Orthorhombic Mg5Sn2 from first principles

The starting structure is a calculated one, made by putting other elements into a structure from the Materials Project or the Crystallography Open Database and relaxing it with the learned potential PET-OMat.

Method
We optimised the atoms and lattice with plane-wave r2SCAN in our DFT code, keeping the symmetry. For comparison we relaxed it with PBEsol (our DFT code) and the machine-learned potential PET-OMat-S.

Computing times, on virtual CPUs of a shared AMD EPYC server
Method | k-points | One run
r2SCAN (our DFT code) | 7×7×7 | 76 s on 2 CPUs
r2SCAN (VASP) | 7×7×7 | not given
PBEsol (our DFT code) | 7×7×7 | 96 s on 1 CPU
OFR2 (VASP) | 7×7×7 | not given
r2SCAN+rVV10 (VASP) | 7×7×7 | not given
HSE06 (our DFT code) | 7×7×7 | 63 s on 16 CPUs
PET-OMat-S | n/a | under 1 s on 1 CPU
One run is the wall time to compute the 14-atom cell from scratch, at fixed geometry with those k-points, plus any analysis of its bands, orbitals and charges, which differs between methods.

The density of states is a broadened average over interpolated bands, and can be 20% or more from the value at the Fermi level itself.

Structure
data_Mg5Sn2
_symmetry_space_group_name_H-M 'Ibam'
_symmetry_Int_Tables_number 72
_cell_length_a 7.327
_cell_length_b 14.062
_cell_length_c 6.269
_cell_angle_alpha 90
_cell_angle_beta 90
_cell_angle_gamma 90
loop_
_atom_site_label
_atom_site_fract_x
_atom_site_fract_y
_atom_site_fract_z
Mg1 0 0 0.25
Mg2 0 0.2289 0.25
Mg3 0.3291 0.0905 0
Sn1 0.2269 0.3771 0

Stability
At 0 K, PBEsol finds no imaginary vibration at the zone centre.

Properties
Property | r2SCAN | PBEsol | PET-OMat-S
Formation energy (eV/atom) | −0.136 | −0.163 | −0.131
Volume per atom (Å³) | 23.06 | 22.98 | 23.67
Bulk modulus (GPa) | n/a | 44 | 42
Density of states within 0.4 eV of E_F (states/eV per atom) | 0.36 | 0.38 | n/a
Shear modulus (GPa) | n/a | 12 | 15
Debye temperature from elasticity (K) | n/a | 213 | 234
Highest phonon at Γ (cm⁻¹) | n/a | 275 | 258

It has no band gap in r2SCAN. It has none in HSE06 either.